Orthorhombic Ta5WLi4 from first principles

Ta5WLi4 was built from Ta3Cu2 (I4/mmm) by replacing Cu by Li, then replacing 16.7% of the Ta by W in an ordered pattern.

The geometry is from r2SCAN (500 eV cutoff) under symmetry constraints. Values from PBEsol, the machine-learned potential MACE-MPA-0 and r2SCAN+D3(BJ) follow a separate relaxation.

Computing times, on virtual CPUs of a shared AMD EPYC server
Method | k-points | One run
r2SCAN | 7×7×7 | 77 s on 1 CPU
PBEsol | 7×7×7 | 36 s on 1 CPU
r2SCAN+D3(BJ) | 7×7×7 | 44 s on 1 CPU
MACE-MPA-0 | n/a | under 1 s on 1 CPU
One run is the wall time to compute the 10-atom cell from scratch, at fixed geometry with those k-points, plus any analysis of its bands, orbitals and charges, which differs between methods.

The density of states is a broadened average over interpolated bands, and can be 20% or more from the value at the Fermi level itself.

data_Ta5WLi4
_symmetry_space_group_name_H-M 'Cmmm'
_symmetry_Int_Tables_number 65
_cell_length_a 4.672
_cell_length_b 15.842
_cell_length_c 4.669
_cell_angle_alpha 90
_cell_angle_beta 90
_cell_angle_gamma 90
loop_
_atom_site_label
_atom_site_fract_x
_atom_site_fract_y
_atom_site_fract_z
Li1 0 0.2059 0
Li2 0 0.2944 0.5
W1 0 0 0
Ta1 0 0.5 0.5
Ta2 0 0.4083 0
Ta3 0 0.0916 0.5

Property | r2SCAN | PBEsol | MACE-MPA-0 | r2SCAN+D3(BJ)
Formation energy (eV/atom) | 0.368 | 0.351 | 0.302 | 0.374
Volume per atom (Å³) | 17.28 | 16.87 | 17.82 | 16.71
Bulk modulus (GPa) | n/a | 72 | 39 | n/a
Density of states within 0.4 eV of E_F (states/eV per atom) | 0.70 | 0.75 | n/a | 0.66
Shear modulus (GPa) | n/a | 37 | 19 | n/a
Debye temperature from elasticity (K) | n/a | 237 | 170 | n/a

It has no band gap in r2SCAN, and the states at the Fermi level are mainly Ta d.

At 0 K, r2SCAN finds no imaginary vibration at the zone centre, though MACE-MPA-0 finds a vibration that is very soft or unstable. In r2SCAN it is unstable against its elements.